Relaxed structures: In2Al2PAs3

In In2Al2PAs3, one Al atom in 8 (site 2 of 2) was replaced by Mg or Ge. All runs used one cell of 32 atoms, in which the atoms and the lattice relaxed.

In2Al2PAs3 (R3m), relaxed in LDA (GPAW):
{"group": "R3m", "cell": {"a": 4.084, "c": 40.004}, "sites": [["Al", "3a", 0, 0, 0.4357], ["Al", "3a", 0, 0, 0.6889], ["As", "3a", 0, 0, 0.0034], ["As", "3a", 0, 0, 0.4963], ["As", "3a", 0, 0, 0.7501], ["In", "3a", 0, 0, 0.1873], ["In", "3a", 0, 0, 0.9382], ["P", "3a", 0, 0, 0.25]]}

Mg substituting for Al (site 2 of 2) in In2Al2PAs3 (R3m), 1 in 8, relaxed in LDA (GPAW):
{"group": "R3m", "cell": {"a": 8.171, "c": 40.268}, "sites": [["Al", "3a", 0, 0, 0.8108], ["Al", "9b", 0.0042, 0.5021, 0.0654], ["Al", "9b", 0.1685, 0.337, 0.1442], ["As", "3a", 0, 0, 0.0028], ["As", "3a", 0, 0, 0.4977], ["As", "3a", 0, 0, 0.7498], ["As", "9b", 0.167, 0.334, 0.8297], ["As", "9b", 0.1675, 0.3349, 0.3375], ["As", "9b", 0.1709, 0.3419, 0.0841], ["In", "3a", 0, 0, 0.3126], ["In", "3a", 0, 0, 0.5615], ["In", "9b", 0.1669, 0.3338, 0.8944], ["In", "9b", 0.1675, 0.335, 0.6449], ["Mg", "3a", 0, 0, 0.0657], ["P", "3a", 0, 0, 0.2501], ["P", "9b", 0.0005, 0.5002, 0.2495]]}

Ge substituting for Al (site 2 of 2) in In2Al2PAs3 (R3m), 1 in 8, spin-polarized, relaxed in LDA (GPAW):
{"group": "R3m", "cell": {"a": 8.196, "c": 40.033}, "sites": [["Al", "3a", 0, 0, 0.189], ["Al", "9b", 0.0008, 0.5004, 0.1886], ["Al", "9b", 0.0012, 0.5006, 0.9361], ["As", "3a", 0, 0, 0.2502], ["As", "3a", 0, 0, 0.5031], ["As", "3a", 0, 0, 0.9963], ["As", "9b", 0.0087, 0.5043, 0.2498], ["As", "9b", 0.1667, 0.3334, 0.8369], ["As", "9b", 0.1671, 0.3341, 0.3299], ["Ge", "3a", 0, 0, 0.9347], ["In", "3a", 0, 0, 0.4379], ["In", "3a", 0, 0, 0.6877], ["In", "9b", 0.1668, 0.3337, 0.7715], ["In", "9b", 0.167, 0.3341, 0.0206], ["P", "3a", 0, 0, 0.7504], ["P", "9b", 0.0006, 0.5003, 0.75]]}
